Relaxed structures: Ti3Sn

Films of Ti3Sn with (001) faces were cut to different thicknesses. Each has the bulk's composition, and bare surfaces. Indices refer to the conventional cell of the ordered crystal (Cmcm). On the hexagonal axes of the simpler crystal in which Ti and Sn aren't told apart, (001) is of the type {0001}. The in-plane lattice was held at the bulk's, and all atoms relaxed.

Ti3Sn (Cmcm), relaxed in PBEsol (VASP):
{"group": "Cmcm", "cell": {"a": 5.69, "b": 10.377, "c": 4.688}, "sites": [["Sn", "4c", 0, 0.3326, 0.75], ["Ti", "4c", 0, 0.1773, 0.25], ["Ti", "8g", 0.2412, 0.0734, 0.75]]}

The (001) surface of Ti3Sn (Cmcm), 4.7 Å film, relaxed in PBEsol (VASP):
8
Lattice="5.9173 -0.0003 0 -2.7354 4.9893 0 0 0 15.344" pbc="T T F"
Sn 0.146 3.325 6.185
Ti 1.62 0.888 6.73
Ti 4.445 0.876 6.661
Ti 3.128 3.276 6.661
Ti 1.562 4.101 8.614
Ti 0.053 1.713 8.683
Ti -1.263 4.113 8.683
Sn 3.036 1.664 9.159

The (001) surface of Ti3Sn (Cmcm), 7.0 Å film, relaxed in PBEsol (VASP):
12
Lattice="5.9173 -0.0003 0 -2.7354 4.9893 0 0 0 17.6879" pbc="T T F"
Sn 0.181 3.344 6.249
Ti 4.561 0.835 6.587
Ti 1.613 0.885 6.598
Ti 3.156 3.396 6.587
Ti 0.04 1.57 8.844
Sn 3.047 1.671 8.844
Ti 1.54 4.089 8.844
Ti -1.39 4.179 8.844
Ti 4.561 0.835 11.1
Ti 1.613 0.885 11.09
Ti 3.156 3.396 11.1
Sn 0.181 3.344 11.439

The (001) surface of Ti3Sn (Cmcm), 9.4 Å film, relaxed in PBEsol (VASP):
16
Lattice="5.9173 -0.0003 0 -2.7354 4.9893 0 0 0 20.0319" pbc="T T F"
Sn 0.077 3.287 6.223
Ti 4.399 0.826 6.597
Ti 3.062 3.264 6.597
Ti 1.54 0.844 6.683
Ti 1.548 4.093 8.693
Ti -0.033 1.552 8.793
Ti -1.445 4.127 8.793
Sn 2.984 1.636 8.945
Sn 0.198 3.353 11.086
Ti 4.627 0.862 11.238
Ti 3.215 3.437 11.238
Ti 1.634 0.896 11.339
Ti 1.642 4.145 13.348
Ti 0.12 1.725 13.435
Ti -1.217 4.163 13.435
Sn 3.105 1.702 13.809
